Computed properties of Ga5P2NAs2 (Pm)

This crystal was derived from Ga5P3As2 (R3m; itself made from GaP by substitution) by replacing 33.3% of the P by N in an ordered pattern.

PBE: plane-wave DFT (VASP), gave the structure
PET-OMat-S: machine-learned potential, relaxed for itself

Computing times, on virtual CPUs of a shared server
Method | k-points | One run
PBE (VASP) | 8×5×2 | 4.5 min on 12 CPUs
PET-OMat-S | n/a | under 1 s on 1 CPU
One run is the wall time to compute the 20-atom cell from scratch, at fixed geometry with those k-points, plus any analysis of its bands, orbitals and charges, which differs between methods.

The formation energy's elemental references include orthorhombic P.

The crystal is monoclinic (Pm). Its primitive cell in POSCAR format:
Ga5P2NAs2
1.0
-3.3264 0 -1.9205
-3.3162 0.0122 5.7438
1.091 15.6603 -1.8897
N P Ga As
2 4 10 4
Direct
0 0.0511 0.1376
0 0.2565 0.7602
0.5 0.5459 0.1474
0.5 0.7512 0.7537
0.5 0.1515 0.9511
0 0.6515 0.9499
0 0.0059 0.008
0.5 0.4999 0.999
0.5 0.9267 0.1772
0 0.3566 0.1847
0 0.8003 0.392
0.5 0.2969 0.4087
0 0.209 0.6327
0.5 0.7032 0.6051
0.5 0.1246 0.7988
0 0.5698 0.7979
0.5 0.9557 0.3352
0 0.4376 0.3455
0 0.8628 0.5507
0.5 0.3432 0.5648

At 0 K, PET-OMat-S finds no imaginary vibration in a supercell of 80 atoms. Its PBE energy of mixing from Ga5P3As2 and Ga5N3As2 in the R3m structure is +45 meV/atom.

Formation energy (eV/atom): PBE gives −0.241, PET-OMat-S gives −0.251
Volume per atom (Å³): PBE gives 19.95, PET-OMat-S gives 19.92
Bulk modulus (GPa): PET-OMat-S gives 74

It has no band gap in PBE.